Monoclinic CuAuC8N6 from first principles

CuAuC8N6 was modelled from AgC4N3 (Ima2) by replacing Ag by Cu, then replacing 50% of the Cu by Au in an ordered pattern.

The geometry is from HSE06+D3 (VASP, 520 eV cutoff) under symmetry constraints. Values from r2SCAN+D3(BJ) (our DFT code) follow a separate relaxation.

Computing times, on virtual CPUs of a shared AMD EPYC server
Method | k-points | One run
HSE06+D3 (VASP) | 2×2×2 | not given
r2SCAN+D3(BJ) (our DFT code) | 6×6×6 | 2.9 min on 1 CPU
r2SCAN+D4 (VASP) | 6×6×6 | not given
mBEEF (VASP) | 6×6×6 | not given
HISS (our DFT code) | 3×3×3 | 1.8 min on 1 CPU
One run is the wall time to compute the 16-atom cell from scratch, at fixed geometry with those k-points, plus any analysis of its bands, orbitals and charges, which differs between methods. Semilocal runs correct the energies, forces and stresses of HSE06+D3 (VASP) for a coarse k-mesh, and a single run's time leaves them out.

A machine-learned potential finds that this structure, once disturbed, distorts and gains at least 19 meV per atom. The formation energy's elemental references include diamond-cubic C. HSE06+D3 (VASP): In tests on layered crystals, this functional mostly had a layer's own lattice within 1%, but put the layers 2 to 3% too far apart. The HSE06+D3 k-mesh is coarse, which can put its gap about 0.1 eV off.

The crystal is monoclinic (Cm). Its primitive cell in fractional coordinates:
a, b, c = 7.141, 7.314, 7.314 Å; α, β, γ = 117.7°, 84.24°, 130.43°
C 0.4528 0.6607 0.2921
C 0.3755 0.1799 0.6955
C 0.7212 0.8535 0.3678
C 0.4972 0.3702 0.6271
C 0.8554 0.1146 0.5603
C 0.5843 0.3202 0.4465
C 0.8554 0.7951 0.2408
C 0.5843 0.6379 0.7641
N 0.2825 0.0262 0.7563
N 0.2304 0.5025 0.2279
N 0.9649 0.7437 0.1339
N 0.6629 0.8628 0.8798
N 0.9649 0.331 0.7212
N 0.6629 0.2831 0.3001
Au 0.124 0.7637 0.8603
Cu 0.8685 0.2422 0.1263

At 0 K, HSE06+D3 finds it unstable, with imaginary vibration at the zone centre (down to 89i cm⁻¹). In r2SCAN+D3(BJ) it is unstable against its elements.

Property | HSE06+D3 | r2SCAN+D3(BJ)
Band gap (eV) | 4.33 | 3.05
Formation energy (eV/atom) | n/a | 0.484
Volume per atom (Å³) | 15.36 | 14.31

In HSE06+D3 the gap is nearly direct; the conduction edge is mainly C p and N p. Local-orbital LDA in the program SIESTA has no result, as its relaxation didn't settle in 14 steps.